Monoclinic Fe16IrAu from first principles

Fe16IrAu was derived from Fe8Ir (I4/mmm) by replacing 50% of the Ir by Au in an ordered pattern.

Our DFT code relaxed the cell in PBEsol, with our DFT code's soft PAW datasets, plane waves to 420 eV, Gaussian smearing of 0.1 eV. That geometry also served for the hybrid HSE06 (our DFT code). A copy was also relaxed with the machine-learned potential MACE-MPA-0.

Computing times, on virtual CPUs of a shared Intel Xeon server
Method | k-points | One run
PBEsol (our DFT code) | 6×5×5 | 4.1 min on 2 CPUs
r2SCAN (VASP) | 6×5×5 | not given
HSE06 (our DFT code) | 6×5×5 | 6.4 min on 16 CPUs
MACE-MPA-0 | n/a | under 1 s on 1 CPU
PBEsol+DMFT (w2dynamics) | 6×6×6 | not given
One run is the wall time to compute the 18-atom cell from scratch, at fixed geometry with those k-points, plus any analysis of its bands, orbitals and charges, which differs between methods. DMFT's k-points and times are for primitive cells, which can have fewer atoms, and one run covers its bands and all the iterations of its loop.

HSE06 tends to make a metal's bands too wide and its moments too large, so a GGA is often nearer to measurement. The spins were started parallel, and another order may lie lower.

The crystal is monoclinic (C2/m). Its primitive cell in fractional coordinates:
a, b, c = 5.703, 6.224, 6.224 Å; α, β, γ = 87.15°, 103.18°, 103.18°
Fe 0.8323 0.3487 0.0002
Fe 0.3409 0.3459 0.9994
Fe 0.1677 0.6513 0.9998
Fe 0.6591 0.6541 0.0006
Fe 0.8323 0.0002 0.3487
Fe 0.3409 0.9994 0.3459
Fe 0.6591 0.0006 0.6541
Fe 0.1677 0.9998 0.6513
Fe 0 0.6643 0.3357
Fe 0.5 0.6638 0.3362
Fe 0 0.3357 0.6643
Fe 0.5 0.3362 0.6638
Fe 0.3317 0.6638 0.6638
Fe 0.8327 0.6649 0.6649
Fe 0.1673 0.3351 0.3351
Fe 0.6683 0.3362 0.3362
Au 0 0 0
Ir 0.5 0 0

Property | Method and value
Formation energy (eV/atom) | PBEsol gives 0.064, MACE-MPA-0 gives 0.044
Spin moment per atom (μB) | PBEsol gives 2.14, HSE06 gives 2.57
Volume per atom (Å³) | PBEsol gives 11.63, MACE-MPA-0 gives 12.51
Bulk modulus (GPa) | MACE-MPA-0 gives 186

It has no band gap in PBEsol, and the states at the Fermi level are mainly Fe d. It has none in HSE06 either. Dynamical mean-field theory (PBEsol+DMFT in w2dynamics; U = 6.6 eV and J = 0.82 eV on Fe d) describes the paramagnet at 600 K. Such results depend on U and J. The paramagnet is a bad metal, in which d electrons of Fe scatter too strongly to form quasiparticles, so it has no mass enhancement. It has unscreened d moments of up to 1.9 μB.

At 0 K, PBEsol finds no imaginary vibration at the zone centre. In PBEsol it is unstable against its elements.